Monoclinic YScTi2O7 from first principles

The starting structure is that of Sc2Ti2O7 (C2/m), with half of the Sc replaced by Y in one ordered arrangement.

The geometry is from PBEsol (VASP, 520 eV cutoff) under symmetry constraints. Values from the machine-learned potential SevenNet-l3i5 follow a separate relaxation.

Computing times, on virtual CPUs of a shared server
Method | k-points | One run
PBEsol (VASP) | 5×5×6 | 4.9 min on 2 CPUs
SevenNet-l3i5 | n/a | under 1 s on 1 CPU
One run is the wall time to compute the 11-atom cell from scratch, at fixed geometry with those k-points, plus any analysis of its bands, orbitals and charges, which differs between methods.

Monoclinic, C2 (No. 5), with a = 6.512 Å, b = 9.088 Å, c = 5.183 Å, β = 100.2°
O 4c (0.215, 0.829, 0.209), 4c (0.246, 0.165, 0.197), 4c (0.071, 0.499, 0.273), 2b (0, 0.021, 1/2)
Sc 2a (0, 0.686, 0)
Ti 4c (0.248, 0.500, 0.601)
Y 2a (0, 0.307, 0)

Y has 6 O at 2.17 to 2.32 Å; Sc has 6 O at 2.07 to 2.21 Å; Ti has 5 O at 1.82 to 2.29 Å.

At 0 K, SevenNet-l3i5 finds no imaginary vibration in a supercell of 22 atoms.

Property | Method and value
Band gap (eV) | PBEsol gives 3.74
Formation energy (eV/atom) | PBEsol gives −3.406, SevenNet-l3i5 gives −3.314
Volume per atom (Å³) | PBEsol gives 13.72, SevenNet-l3i5 gives 14.23
Bulk modulus (GPa) | SevenNet-l3i5 gives 125
Harmonic-mean hole mass (m_e) | PBEsol gives 1.63

In PBEsol the gap is indirect; the valence edge is mainly O p; the conduction edge is mainly Ti d.